Relaxed structures from a DFT study of Ba on In's site in ZnInGaO4 (R3m)

They can include metastable forms and reference structures, such as a clean host or a free molecule. Learned potentials proposed many of the starting structures, and made any amorphous part.

A periodic cell (BaGa9In8O36Zn9, charge -1), relaxed in r2SCAN:
63
Lattice="-4.966 -8.6013 0 4.966 -8.6013 0 -1.6553 -4.7785 8.5883" pbc="T T T"
Zn -0.089 -11.417 0.061
Zn -3.325 -5.827 0.072
Zn -1.582 -2.809 0.071
O 1.644 -12.416 0.442
O 1.656 -6.691 0.536
O -0.048 -15.327 0.602
O -1.7 -12.45 0.567
O -3.313 -9.556 0.555
O 0 -9.506 0.567
O 3.316 -9.499 0.602
O -1.617 -6.715 0.555
O 0.04 -3.844 0.553
O 1.67 -14.324 2.41
O 0.003 -11.469 2.428
O 3.309 -11.486 2.412
O -1.674 -14.334 2.497
Ga -1.668 -12.432 2.519
Ga 1.653 -12.421 2.479
O -3.312 -11.474 2.492
Ga -3.3 -9.563 2.55
Ga 0.001 -9.541 2.519
O -1.65 -8.597 2.494
O 1.646 -8.584 2.498
Ga -1.636 -6.693 2.505
Ga 1.649 -6.685 2.501
O 0.007 -5.737 2.464
Ga 0.013 -3.836 2.504
O 0.014 -17.21 2.577
Ga -0.01 -15.291 2.562
Ga 3.306 -9.548 2.561
O -3.337 -15.276 4.432
O 0.014 -15.099 4.443
O -4.98 -12.446 4.422
O 1.647 -12.419 4.431
O 3.151 -9.664 4.442
O -1.643 -6.666 4.424
O -1.631 -12.411 4.453
O -3.152 -9.649 4.453
O 0.002 -9.585 4.453
In -1.68 -14.312 5.516
In 1.678 -14.309 5.531
In -3.307 -11.495 5.521
In 3.3 -11.499 5.531
In -1.629 -8.592 5.52
In 1.625 -8.592 5.516
In 0.004 -11.47 5.555
In -0.001 -5.729 5.551
Ba -0.004 -17.204 6.013
O -3.311 -13.372 6.58
O 0 -13.37 6.617
O -1.647 -10.517 6.608
O 1.647 -10.517 6.618
O -0.005 -7.646 6.578
O -1.662 -4.774 6.591
O -2.062 -16.012 6.746
O -4.972 -10.976 6.758
O -2.911 -7.408 6.757
Zn -3.318 -13.382 8.536
Zn -0.001 -7.639 8.535
Zn 0.007 -13.373 8.577
Zn -1.649 -10.517 8.56
Zn 1.653 -10.524 8.578
Zn -1.651 -4.781 8.553

A periodic cell (BaGa9In8O36Zn9, charge +1), relaxed in r2SCAN:
63
Lattice="-4.966 -8.6013 0 4.966 -8.6013 0 -1.6553 -4.7785 8.5883" pbc="T T T"
Zn -3.273 -5.856 0.07
Zn -1.545 -2.834 0.124
Zn -0.153 -11.433 0.162
O -0.045 -15.285 0.481
O 1.628 -12.432 0.463
O -3.298 -9.577 0.457
O 1.702 -6.698 0.524
O -0.002 -9.511 0.566
O 3.182 -9.545 0.553
O -1.558 -6.672 0.558
O 0.127 -3.782 0.622
O -1.774 -12.502 0.705
O -0.087 -17.272 2.235
Ga 0.064 -15.386 2.38
O 1.678 -14.346 2.399
O 3.304 -11.508 2.439
Ga -3.341 -9.459 2.367
O 0.094 -5.701 2.442
Ga 1.647 -12.445 2.472
O -0.006 -11.471 2.451
Ga 3.238 -9.577 2.532
Ga -0.021 -9.533 2.51
O -1.663 -8.58 2.461
Ga -1.571 -6.654 2.514
Ga 1.715 -6.682 2.513
Ga -1.655 -12.439 2.616
O 1.613 -8.573 2.576
Ga 0.055 -3.791 2.555
O -1.503 -14.417 2.738
O -3.275 -11.284 2.813
O 0.701 -15.928 4.25
O -3.535 -8.647 4.267
O 1.602 -12.488 4.429
O -0.098 -9.603 4.443
O 3.231 -9.625 4.446
O -1.542 -6.619 4.416
O -3.321 -15.254 4.459
O -4.986 -12.458 4.453
O -1.669 -12.458 4.53
In 1.609 -8.617 5.425
In 1.758 -14.352 5.536
In -0.02 -11.492 5.532
In 3.277 -11.494 5.495
In -1.631 -8.523 5.527
In -1.799 -14.34 5.634
In -3.359 -11.55 5.552
In -0.01 -5.732 5.618
Ba -0.083 -17.184 6.335
O -0.029 -13.542 6.492
O -1.771 -10.465 6.527
O -3.355 -13.363 6.64
O 1.599 -10.527 6.562
O 0.018 -7.679 6.554
O -1.675 -4.745 6.6
O -4.966 -10.963 6.724
O -2.163 -16.04 6.816
O -2.89 -7.421 6.799
Zn -0.039 -13.378 8.512
Zn 3.216 -13.426 8.547
Zn 1.652 -10.502 8.505
Zn 0.047 -7.645 8.473
Zn -3.3 -13.347 8.582
Zn -1.604 -10.455 8.576

A periodic cell (BaGa9In8O36Zn9, atomic moments summing to 0.9 μB), relaxed in r2SCAN:
63
Lattice="-4.966 -8.6013 0 4.966 -8.6013 0 -1.6553 -4.7785 8.5883" pbc="T T T"
Zn -0.081 -11.422 0.085
Zn -3.314 -5.821 0.085
Zn -1.583 -2.82 0.08
O 1.638 -12.412 0.433
O -3.317 -9.554 0.55
O 1.654 -6.691 0.536
O -0.043 -15.32 0.592
O -1.696 -12.443 0.557
O -0.005 -9.512 0.559
O 3.313 -9.506 0.591
O -1.614 -6.717 0.555
O 0.041 -3.847 0.553
O 1.673 -14.322 2.405
O 0.008 -11.472 2.417
O 3.309 -11.488 2.408
O -1.674 -14.328 2.498
Ga -1.665 -12.427 2.519
Ga 1.656 -12.423 2.494
O -3.307 -11.466 2.493
Ga -3.311 -9.556 2.538
Ga -0.002 -9.546 2.519
O -1.655 -8.604 2.497
O 1.64 -8.588 2.499
Ga -1.635 -6.695 2.511
Ga 1.649 -6.686 2.503
O 0.008 -5.738 2.481
Ga 0.015 -3.837 2.509
O 0.004 -17.204 2.575
Ga -0.01 -15.287 2.552
Ga 3.302 -9.549 2.551
O -3.319 -15.287 4.442
O 0.017 -15.098 4.442
O -4.974 -12.436 4.432
O 1.646 -12.418 4.439
O 3.154 -9.667 4.442
O -1.649 -6.676 4.434
O -1.629 -12.392 4.45
O -3.186 -9.631 4.464
O -0.013 -9.596 4.451
In -1.674 -14.286 5.488
In 1.683 -14.302 5.532
In -3.297 -11.5 5.524
In 3.298 -11.506 5.532
In -1.621 -8.598 5.521
In 1.607 -8.611 5.489
In 0 -5.732 5.538
In 0.007 -11.473 5.573
Ba -0.027 -17.187 5.978
O -3.309 -13.388 6.584
O -0.002 -13.383 6.616
O -1.651 -10.514 6.606
O 1.658 -10.509 6.617
O 0.01 -7.642 6.581
O -1.652 -4.778 6.601
O -2.042 -16.022 6.753
O -4.952 -10.938 6.757
O -2.932 -7.442 6.754
Zn -3.323 -13.383 8.542
Zn -0.005 -7.635 8.54
Zn 0.006 -13.372 8.578
Zn -1.648 -10.518 8.563
Zn 1.651 -10.524 8.58
Zn -1.655 -4.779 8.564

A periodic cell (BaGa25In24O100Zn25, charge -1), relaxed in r2SCAN:
175
Lattice="-8.2766 -4.7785 8.5883 0 9.557 8.5883 -8.2766 4.7785 -8.5883" pbc="T T T"
Zn -8.277 4.779 -8.552
Ga -9.948 3.814 -6.01
Ga -6.605 3.814 -6.01
O -8.276 4.78 -5.964
Ga -8.276 6.71 -6.01
O -10.124 3.712 -4.12
O -6.43 3.713 -4.12
O -8.276 6.914 -4.12
In -13.25 1.909 -3.014
In -9.956 1.858 -3.038
In -6.6 1.858 -3.039
In -3.306 1.91 -3.015
In -11.646 4.787 -3.038
In -4.906 4.788 -3.039
In -9.969 7.695 -3.038
In -6.585 7.696 -3.038
In -8.277 10.522 -3.014
Ba -8.279 4.777 -2.633
O -11.605 2.858 -1.952
O -4.95 2.859 -1.953
O -8.277 8.623 -1.952
O -8.278 2.408 -1.837
O -10.331 5.966 -1.838
O -6.222 5.967 -1.838
Zn -13.247 -0.008 0.02
Zn -3.308 -0.008 0.02
Zn -11.602 2.86 0
Zn -4.952 2.86 0
Zn -1.646 2.87 0.02
Zn -8.277 8.619 0
Zn -6.616 11.477 0.02
Zn -8.277 2.778 0.062
Zn -10.008 5.779 0.061
Zn -6.544 5.78 0.062
O -8.276 4.779 0.452
O -13.251 1.908 0.555
O -9.972 1.881 0.582
O -6.582 1.881 0.582
O -3.302 1.907 0.556
O -11.633 4.761 0.582
O -4.92 4.761 0.582
O -9.939 7.695 0.582
O -6.615 7.696 0.582
O -8.277 10.523 0.555
O -8.276 2.875 2.45
O -9.924 5.73 2.449
O -6.628 5.73 2.45
Ga -11.581 -0.958 2.531
Ga -8.276 -0.961 2.526
Ga -4.971 -0.958 2.532
O -13.218 0.011 2.491
O -9.922 -0.009 2.52
O -6.629 -0.009 2.521
O -3.334 0.011 2.492
Ga -13.233 1.917 2.522
Ga -9.939 1.905 2.533
Ga -6.614 1.905 2.533
Ga -3.319 1.917 2.523
O -14.876 2.883 2.491
O -11.578 2.872 2.514
O -4.974 2.873 2.514
O -1.676 2.883 2.492
Ga -14.897 4.786 2.532
Ga -11.596 4.776 2.533
Ga -8.276 4.779 2.485
Ga -4.956 4.776 2.533
Ga -1.655 4.785 2.532
O -13.245 5.747 2.521
O -3.306 5.747 2.521
Ga -13.247 7.649 2.527
Ga -3.305 7.649 2.527
Ga -9.934 7.655 2.533
Ga -6.619 7.655 2.533
O -11.599 8.598 2.521
O -8.276 8.592 2.514
O -4.954 8.598 2.521
Ga -11.592 10.509 2.532
Ga -8.276 10.503 2.522
Ga -4.961 10.509 2.532
O -9.934 11.443 2.491
O -6.618 11.443 2.491
O -8.277 4.779 4.449
O -11.548 -0.967 4.484
O -8.278 -0.972 4.484
O -5.007 -0.967 4.485
O -13.214 1.93 4.456
O -9.912 1.921 4.469
O -6.643 1.921 4.469
O -3.34 1.929 4.456
O -14.89 4.821 4.484
O -11.57 4.794 4.469
O -4.984 4.793 4.469
O -1.665 4.821 4.485
O -9.936 7.624 4.469
O -6.619 7.624 4.469
O -13.258 7.655 4.484
O -3.297 7.655 4.484
O -11.619 10.486 4.485
O -8.279 10.48 4.456
O -4.937 10.486 4.484
In -11.581 2.872 5.547
In -8.277 2.874 5.55
In -4.973 2.872 5.548
In -9.928 5.732 5.549
In -6.627 5.732 5.55
In -8.277 8.595 5.547
In -8.278 -2.873 5.574
In -9.91 -0.005 5.551
In -6.645 -0.005 5.551
In -13.237 5.758 5.551
In -3.318 5.758 5.552
In -14.905 8.606 5.574
In -11.604 8.586 5.551
In -4.951 8.586 5.551
In -1.65 8.607 5.575
O -9.922 -1.917 6.634
O -6.634 -1.917 6.635
O -11.511 0.968 6.604
O -8.278 0.965 6.615
O -5.043 0.967 6.604
O -9.923 3.829 6.611
O -6.631 3.829 6.611
O -13.195 3.885 6.604
O -3.359 3.885 6.604
O -14.898 6.705 6.635
O -11.581 6.687 6.614
O -8.278 6.68 6.61
O -4.974 6.687 6.615
O -1.656 6.705 6.635
O -9.962 9.487 6.604
O -6.593 9.487 6.604
O -13.255 9.551 6.635
O -3.301 9.552 6.634
Zn -6.631 -1.909 8.609
Zn -11.579 0.959 8.563
Zn -8.277 0.962 8.582
Zn -4.974 0.959 8.563
Zn -13.236 3.829 8.563
Zn -9.932 3.824 8.58
Zn -6.622 3.824 8.58
Zn -3.317 3.829 8.563
Zn -11.583 6.688 8.581
Zn -8.277 6.69 8.579
Zn -4.971 6.688 8.582
Zn -1.662 6.698 8.609
Zn -9.934 9.549 8.563
Zn -6.62 9.549 8.563
O -9.926 0.012 9.149
O -6.628 0.013 9.149
O -11.585 2.869 9.142
O -8.277 2.873 9.148
O -4.969 2.869 9.142
O -13.23 5.735 9.148
O -9.928 5.732 9.148
O -6.627 5.732 9.148
O -3.324 5.734 9.149
O -11.581 8.591 9.148
O -8.277 8.599 9.142
O -4.973 8.591 9.149
O -8.277 -2.876 9.189
O -14.907 8.608 9.189
O -1.647 8.608 9.189
O -8.276 0.963 11.102
Ga -8.276 2.868 11.123
O -9.929 3.825 11.098
O -6.623 3.825 11.098
Ga -9.931 5.734 11.122
Ga -6.622 5.734 11.123
O -11.582 6.687 11.101
O -8.276 6.686 11.098
O -4.971 6.687 11.102
O -8.278 2.876 13.078
O -9.927 5.732 13.078
O -6.629 5.732 13.078
O -8.278 4.78 15.234

A periodic cell (BaGa9In8O36Zn9, charge -1), relaxed in HSE06:
63
Lattice="-4.966 -8.6013 0 4.966 -8.6013 0 -1.6553 -4.7785 8.5883" pbc="T T T"
Zn -0.079 -11.423 0.052
Zn -3.32 -5.826 0.066
Zn -1.58 -2.813 0.065
O 1.649 -12.42 0.434
O 1.658 -6.692 0.542
O -0.043 -15.325 0.606
O -1.692 -12.444 0.574
O -3.318 -9.553 0.562
O -0.002 -9.516 0.573
O 3.319 -9.504 0.606
O -1.618 -6.716 0.559
O 0.041 -3.843 0.559
O 1.673 -14.321 2.413
O 0.007 -11.472 2.44
O 3.308 -11.489 2.414
O -1.678 -14.331 2.499
Ga -1.668 -12.429 2.526
Ga 1.656 -12.424 2.481
O -3.312 -11.474 2.498
Ga -0.001 -9.542 2.526
O -1.65 -8.596 2.498
O 1.641 -8.583 2.499
Ga -1.636 -6.693 2.506
Ga 1.647 -6.684 2.503
O 0.006 -5.737 2.471
Ga 0.013 -3.837 2.507
O 0.012 -17.209 2.608
Ga -0.011 -15.285 2.561
Ga -3.298 -9.564 2.556
Ga 3.301 -9.549 2.561
O -3.335 -15.277 4.433
O 0.01 -15.086 4.44
O -4.978 -12.441 4.425
O 1.646 -12.418 4.435
O 3.137 -9.668 4.439
O -1.646 -6.671 4.425
O -1.635 -12.412 4.461
O -3.141 -9.655 4.457
O 0 -9.581 4.461
In -1.679 -14.31 5.519
In 1.677 -14.306 5.529
In -3.305 -11.494 5.529
In 3.297 -11.499 5.529
In -1.629 -8.593 5.528
In 1.622 -8.593 5.519
In -0.004 -5.731 5.538
In 0.005 -11.47 5.557
Ba -0.004 -17.204 5.945
O -3.317 -13.377 6.573
O 0 -13.37 6.615
O -1.644 -10.518 6.61
O 1.647 -10.516 6.615
O -0.005 -7.64 6.573
O -1.658 -4.775 6.584
O -2.023 -16.034 6.722
O -4.974 -10.935 6.736
O -2.947 -7.426 6.736
Zn -3.319 -13.384 8.539
Zn -0.001 -7.637 8.539
Zn 0.004 -13.373 8.579
Zn -1.646 -10.518 8.566
Zn 1.651 -10.52 8.58
Zn -1.654 -4.779 8.553

A periodic cell (BaGa9In8O36Zn9, charge +1), relaxed in HSE06:
63
Lattice="-4.966 -8.6013 0 4.966 -8.6013 0 -1.6553 -4.7785 8.5883" pbc="T T T"
Zn -1.648 -8.574 0.012
Zn -0.144 -11.441 0.15
Zn -3.276 -5.849 0.068
Zn -1.555 -2.832 0.124
O -0.044 -15.293 0.482
O 1.628 -12.432 0.461
O -3.311 -9.563 0.467
O 1.691 -6.701 0.53
O -0.002 -9.524 0.57
O 3.2 -9.543 0.561
O -1.563 -6.673 0.564
O 0.114 -3.795 0.623
O -1.767 -12.491 0.697
O -0.09 -17.267 2.266
Ga 0.058 -15.381 2.375
O 1.676 -14.344 2.391
O 3.303 -11.51 2.443
Ga -3.344 -9.455 2.368
Ga 1.649 -12.45 2.476
O -0.003 -11.477 2.471
Ga 3.241 -9.577 2.544
Ga -0.018 -9.536 2.516
O -1.658 -8.585 2.455
Ga -1.577 -6.66 2.519
Ga 1.71 -6.685 2.519
O 0.09 -5.705 2.461
Ga -1.66 -12.435 2.608
O 1.615 -8.575 2.561
Ga 0.056 -3.791 2.555
O -1.513 -14.413 2.705
O -3.277 -11.284 2.772
O 0.724 -15.916 4.252
O -3.516 -8.592 4.262
O 1.606 -12.49 4.437
O -1.541 -6.618 4.422
O -3.306 -15.261 4.465
O -1.681 -12.462 4.529
O -4.969 -12.442 4.456
O -0.093 -9.592 4.451
O 3.209 -9.634 4.455
In 1.607 -8.618 5.444
In 1.762 -14.347 5.542
In -0.023 -11.492 5.503
In 3.275 -11.497 5.496
In -1.621 -8.514 5.536
In -1.808 -14.334 5.65
In -3.355 -11.573 5.585
In -0.004 -5.73 5.585
Ba -0.073 -17.201 6.308
O -0.032 -13.539 6.482
O -1.777 -10.461 6.507
O -3.363 -13.379 6.649
O 1.586 -10.538 6.557
O 0.022 -7.663 6.555
O -1.662 -4.75 6.582
O -4.971 -10.956 6.716
O -2.136 -16.053 6.795
O -2.895 -7.42 6.794
Zn -0.031 -13.387 8.522
Zn 3.22 -13.42 8.54
Zn 1.64 -10.507 8.511
Zn 0.032 -7.635 8.487
Zn -1.608 -10.467 8.577

A periodic cell (BaGa9In8O36Zn9, net moment 1 μB), relaxed in HSE06:
63
Lattice="-4.966 -8.6013 0 4.966 -8.6013 0 -1.6553 -4.7785 8.5883" pbc="T T T"
Zn -3.311 -5.824 0.069
Zn -1.577 -2.822 0.068
Zn -0.038 -11.447 0.162
O 1.656 -12.424 0.437
O 1.665 -6.696 0.538
O -0.045 -15.313 0.6
O -1.689 -12.424 0.561
O -3.334 -9.544 0.561
O -0.017 -9.529 0.561
O 3.307 -9.508 0.6
O -1.612 -6.721 0.567
O 0.048 -3.846 0.568
O 1.68 -14.323 2.421
O 0.02 -11.479 2.44
O 3.313 -11.495 2.423
Ga -0.011 -15.274 2.544
O -1.681 -14.309 2.507
Ga -1.675 -12.407 2.514
Ga 1.671 -12.433 2.512
O -3.313 -11.451 2.503
Ga 3.291 -9.555 2.544
Ga -0.024 -9.548 2.513
O -1.671 -8.607 2.503
O 1.621 -8.592 2.507
Ga -1.631 -6.699 2.515
Ga 1.654 -6.689 2.493
O 0.017 -5.744 2.497
Ga 0.02 -3.838 2.515
O -0.011 -17.196 2.615
Ga -3.326 -9.547 2.551
O -3.287 -15.305 4.446
O 0.013 -15.074 4.434
O -4.959 -12.445 4.439
O -1.642 -12.353 4.447
O 3.13 -9.676 4.434
O -0.055 -9.604 4.447
O -1.634 -6.685 4.439
O 1.648 -12.42 4.459
O -3.213 -9.614 4.495
In -1.66 -14.238 5.413
In 1.569 -8.645 5.413
In 1.693 -14.308 5.538
In 3.306 -11.515 5.538
In 0.009 -5.739 5.526
In -3.306 -11.488 5.551
In 0.01 -11.473 5.577
In -1.636 -8.594 5.55
Ba -0.022 -17.186 5.907
O -3.279 -13.426 6.565
O -0.014 -13.387 6.599
O -1.642 -10.519 6.612
O 1.656 -10.496 6.6
O 0.057 -7.648 6.565
O -1.641 -4.786 6.585
O -4.964 -10.914 6.73
O -2.96 -7.446 6.73
O -1.985 -16.056 6.755
Zn -3.334 -13.38 8.543
Zn -0.012 -7.625 8.543
Zn -0.006 -13.376 8.569
Zn 3.299 -13.373 8.553
Zn -1.643 -10.52 8.57
Zn 1.648 -10.509 8.57

A periodic cell (BaGa9In8O36Zn9, charge +1), relaxed in DD-RSH-CAM:
63
Lattice="-4.966 -8.6013 0 4.966 -8.6013 0 -1.6553 -4.7785 8.5883" pbc="T T T"
Zn -1.648 -8.581 0.026
Zn 0.043 -5.693 0.004
Zn -3.279 -5.842 0.074
Zn -1.555 -2.829 0.129
Zn -0.14 -11.441 0.155
O -0.04 -15.296 0.49
O 1.629 -12.427 0.464
O -3.314 -9.561 0.481
O 1.687 -6.699 0.544
O 0 -9.528 0.58
O 3.208 -9.541 0.568
O -1.569 -6.676 0.572
O 0.11 -3.798 0.63
O -1.761 -12.487 0.7
O -0.091 -17.265 2.279
Ga 0.06 -15.38 2.373
O 1.677 -14.34 2.382
O 3.303 -11.51 2.438
Ga -3.345 -9.453 2.371
O -1.655 -8.586 2.446
Ga 1.651 -12.449 2.475
O -0.004 -11.478 2.477
Ga 3.238 -9.578 2.541
Ga -0.017 -9.534 2.518
Ga -1.584 -6.663 2.521
Ga 1.707 -6.685 2.525
O 0.084 -5.707 2.467
Ga -1.663 -12.435 2.605
O 1.615 -8.573 2.551
Ga 0.054 -3.792 2.556
O -1.515 -14.413 2.689
O -3.28 -11.286 2.754
O 0.753 -15.907 4.236
O -3.494 -8.568 4.247
O 1.608 -12.492 4.435
O -0.09 -9.586 4.45
O 3.185 -9.648 4.448
O -1.54 -6.619 4.422
O -3.303 -15.261 4.466
O -1.688 -12.464 4.526
O -4.963 -12.44 4.456
In 1.766 -14.345 5.543
In -0.024 -11.492 5.489
In 3.273 -11.5 5.496
In 1.604 -8.619 5.451
In -1.616 -8.511 5.54
In -3.355 -11.587 5.605
In -0.005 -5.73 5.571
In -1.817 -14.328 5.664
Ba -0.068 -17.203 6.279
O -0.034 -13.541 6.473
O -1.782 -10.461 6.492
O 1.579 -10.544 6.552
O 0.023 -7.658 6.551
O -1.659 -4.752 6.572
O -3.372 -13.387 6.652
O -4.975 -10.948 6.709
O -2.122 -16.06 6.783
O -2.899 -7.42 6.786
Zn -0.028 -13.389 8.535
Zn 3.227 -13.417 8.546
Zn 1.637 -10.513 8.519
Zn 0.028 -7.636 8.496

A periodic cell (BaGa9In8O36Zn9, charge -1), relaxed in DD-RSH-CAM:
63
Lattice="-4.966 -8.6013 0 4.966 -8.6013 0 -1.6553 -4.7785 8.5883" pbc="T T T"
Zn -0.072 -11.427 0.048
Zn 1.657 -8.593 0
Zn 3.304 -5.74 0
Zn -3.318 -5.816 0.064
Zn -1.588 -2.819 0.064
O 1.645 -12.418 0.453
O -0.038 -15.326 0.617
O -1.687 -12.438 0.582
O -3.322 -9.551 0.577
O -0.004 -9.523 0.582
O 3.322 -9.507 0.617
O -1.622 -6.714 0.567
O 1.656 -6.69 0.555
O 0.038 -3.84 0.568
O 1.677 -14.319 2.411
O 0.008 -11.472 2.449
O 3.307 -11.494 2.412
O -1.681 -14.329 2.487
Ga -1.668 -12.429 2.53
Ga 1.657 -12.424 2.492
O -3.312 -11.478 2.49
Ga -0.001 -9.543 2.53
O -1.647 -8.594 2.49
O 1.638 -8.581 2.487
Ga -1.637 -6.693 2.51
Ga 1.646 -6.684 2.509
O 0.005 -5.737 2.47
Ga 0.012 -3.837 2.51
O 0.011 -17.209 2.633
Ga -0.01 -15.276 2.56
Ga -3.291 -9.568 2.559
Ga 3.293 -9.555 2.56
O -3.333 -15.278 4.434
O 0.01 -15.043 4.429
O -4.977 -12.441 4.426
O 1.649 -12.421 4.444
O -3.103 -9.677 4.449
O 3.102 -9.689 4.43
O -1.646 -6.671 4.425
O -1.637 -12.414 4.463
O 0 -9.577 4.463
In -1.682 -14.302 5.523
In 1.68 -14.302 5.533
In -3.299 -11.503 5.532
In 0.004 -11.471 5.55
In 3.293 -11.509 5.532
In -1.62 -8.593 5.532
In 1.613 -8.593 5.523
In -0.004 -5.731 5.525
Ba 0.003 -17.196 5.861
O -3.322 -13.38 6.569
O 0.001 -13.365 6.611
O -1.639 -10.521 6.605
O 1.644 -10.519 6.611
O -0.005 -7.634 6.569
O -1.653 -4.779 6.577
O -2.014 -16.039 6.705
O -4.973 -10.922 6.72
O -2.958 -7.433 6.72
Zn -3.319 -13.384 8.55
Zn -1.646 -10.518 8.573
Zn -0.001 -7.637 8.55
Zn -1.654 -4.779 8.558

A periodic cell (BaGa9In8O36Zn9, net moment 1 μB), relaxed in DD-RSH-CAM:
63
Lattice="-4.966 -8.6013 0 4.966 -8.6013 0 -1.6553 -4.7785 8.5883" pbc="T T T"
Zn -3.307 -5.829 0.07
Zn -1.572 -2.824 0.07
Zn -0.026 -11.454 0.216
O 1.666 -12.431 0.454
O 1.672 -6.701 0.547
O -0.043 -15.314 0.608
O -1.684 -12.433 0.571
O -3.323 -9.551 0.568
O -0.007 -9.529 0.571
O 3.308 -9.509 0.609
O -1.61 -6.722 0.571
O 0.05 -3.847 0.571
O 1.685 -14.329 2.422
O 0.023 -11.482 2.422
O 3.319 -11.498 2.422
Ga -0.007 -15.277 2.541
O -1.68 -14.314 2.52
Ga -1.679 -12.414 2.511
Ga 1.68 -12.439 2.517
O -3.313 -11.459 2.495
Ga 3.294 -9.559 2.542
Ga -0.021 -9.542 2.511
O -1.665 -8.604 2.494
O 1.625 -8.591 2.521
Ga -1.627 -6.702 2.514
Ga 1.657 -6.691 2.491
O 0.022 -5.747 2.491
Ga 0.024 -3.841 2.514
O -0.004 -17.201 2.616
Ga -3.313 -9.556 2.563
O -3.283 -15.308 4.445
O 0.016 -15.07 4.428
O -4.957 -12.449 4.435
O -1.637 -12.35 4.436
O 3.128 -9.683 4.43
O -0.056 -9.61 4.437
O -1.63 -6.686 4.435
O 1.652 -12.423 4.455
O -3.185 -9.63 4.485
In -1.659 -14.226 5.39
In 1.56 -8.653 5.389
In 1.698 -14.309 5.535
In -3.303 -11.484 5.543
In 3.308 -11.521 5.535
In -1.639 -8.6 5.543
In 0.008 -5.739 5.522
In 0.006 -11.472 5.569
Ba -0.022 -17.185 5.886
O -3.276 -13.422 6.546
O 0.055 -7.654 6.545
O -0.011 -13.383 6.583
O -1.637 -10.523 6.607
O 1.654 -10.5 6.583
O -1.641 -4.787 6.579
O -4.968 -10.904 6.718
O -2.972 -7.448 6.719
O -2.013 -16.04 6.767
Zn -3.325 -13.382 8.542
Zn -0.006 -7.633 8.541
Zn -0.003 -13.377 8.565
Zn -1.639 -10.523 8.576
Zn 1.651 -10.513 8.565
Zn -1.658 -4.778 8.561

A periodic cell (BaGa9In8O36Zn9, charge -1), relaxed in r2SCAN:
63
Lattice="-4.966 -8.6013 0 4.966 -8.6013 0 -1.6553 -4.7785 8.5883" pbc="T T T"
Zn -0.073 -11.426 0.045
Zn 1.664 -8.593 0
Zn 3.308 -5.746 0.001
Zn -3.325 -5.809 0.064
Zn -1.597 -2.817 0.063
O 1.64 -12.414 0.441
O -1.623 -6.713 0.549
O 1.654 -6.69 0.538
O 0.035 -3.84 0.549
O -0.039 -15.335 0.608
O -1.689 -12.442 0.564
O -3.32 -9.552 0.562
O -0.001 -9.519 0.563
O 3.329 -9.501 0.607
O 1.674 -14.319 2.408
O 0.005 -11.47 2.446
O 3.308 -11.491 2.408
O -1.677 -14.332 2.482
Ga -1.667 -12.431 2.521
Ga 1.654 -12.422 2.485
O -3.313 -11.479 2.479
Ga -3.292 -9.567 2.549
Ga 0.001 -9.541 2.52
O -1.647 -8.593 2.479
O 1.643 -8.582 2.48
Ga -1.639 -6.691 2.504
Ga 1.648 -6.684 2.502
O 0.005 -5.736 2.466
Ga 0.01 -3.836 2.504
O 0.015 -17.21 2.645
Ga -0.008 -15.283 2.56
Ga 3.301 -9.553 2.559
O -3.33 -15.28 4.433
O 0.011 -15.066 4.436
O -4.977 -12.438 4.426
O 1.65 -12.419 4.44
O -3.122 -9.665 4.446
O 3.121 -9.678 4.434
O -1.65 -6.674 4.427
O -1.639 -12.414 4.46
O 0.001 -9.577 4.459
In -1.677 -14.309 5.53
In 1.676 -14.303 5.539
In -3.304 -11.491 5.538
In 3.296 -11.496 5.54
In -1.629 -8.597 5.537
In 1.624 -8.597 5.53
In -0.003 -5.732 5.535
In 0.006 -11.471 5.557
Ba -0.009 -17.209 5.898
O -3.319 -13.377 6.584
O 0 -13.37 6.63
O -1.643 -10.519 6.619
O 1.647 -10.517 6.631
O -0.005 -7.639 6.584
O -1.654 -4.777 6.593
O -2.02 -16.036 6.725
O -4.975 -10.926 6.744
O -2.955 -7.429 6.742
Zn -3.318 -13.385 8.544
Zn 0.001 -7.638 8.544
Zn -1.648 -10.518 8.569
Zn -1.648 -4.783 8.55
